Computed properties of Cs2TlTaSe4 (I-42m)

Cs2TlTaSe4 was built from Rb2TlTaSe4 (I-42m) by replacing Rb by Cs.

Structure relaxed by r2SCAN in our DFT code. Also run on that structure: the hybrid HSE06 (VASP). Relaxed separately: PBEsol (our DFT code) and the machine-learned potential MACE-MPA-0.

Computing times, on virtual CPUs of a shared AMD EPYC server
Method | k-points | One run
r2SCAN (our DFT code) | 5×5×5 | 73 s on 1 CPU
PBEsol (our DFT code) | 5×5×5 | 36 s on 1 CPU
r2SCAN+D3(BJ)-ATM (our DFT code) | 5×5×5 | 36 s on 1 CPU
TM (VASP) | 5×5×5 | not given
HSE06 (VASP) | 3×3×3 | not given
DD-r2SCANH (VASP) | 3×3×3 | not given
MACE-MPA-0 | n/a | under 1 s on 1 CPU
One run is the wall time to compute the 8-atom cell from scratch, at fixed geometry with those k-points, plus any analysis of its bands, orbitals and charges, which differs between methods. One run of DD-r2SCANH (VASP) leaves out the run for its permittivity.

Spin-orbit coupling is left out of the properties listed below, though the crystal holds Tl.

The crystal is tetragonal (I-42m). Its primitive cell in POSCAR format:
Cs2TlTaSe4
1.0
-4.3548 4.3548 3.9873
4.3548 -4.3548 3.9873
4.3548 4.3548 -3.9873
Se Cs Ta Tl
4 2 1 1
Direct
0.473 0.1618 0
0.8382 0.8382 0.3111
0.1618 0.473 0
0.527 0.527 0.6889
0 0.5 0.5
0.5 0 0.5
0.5 0.5 0
0 0 0

Tl has 4 Se at 3.17 Å.

At 0 K, r2SCAN finds no imaginary vibration at the zone centre, though PBEsol finds almost no stiffness against one strain.

Property | r2SCAN | HSE06 | PBEsol | MACE-MPA-0
Band gap (eV) | 2.70 | 3.17 | 2.18 | n/a
Formation energy (eV/atom) | −1.156 | n/a | −0.926 | −0.975
Volume per atom (Å³) | 37.81 | n/a | 35.77 | 37.97
Mean static permittivity | 10.4 | n/a | 10.8 | n/a
Harmonic-mean electron mass (m_e) | 1.010 | n/a | 0.928 | n/a
Mean electronic permittivity | 4.43 | n/a | 5.08 | n/a
Highest TO phonon at Γ (cm⁻¹) | 274 | n/a | 274 | 254

In r2SCAN the gap is indirect; the conduction edge is mainly Ta d. The hybrid DD-r2SCANH in the program VASP disagrees on the band gap, giving 3.97 eV.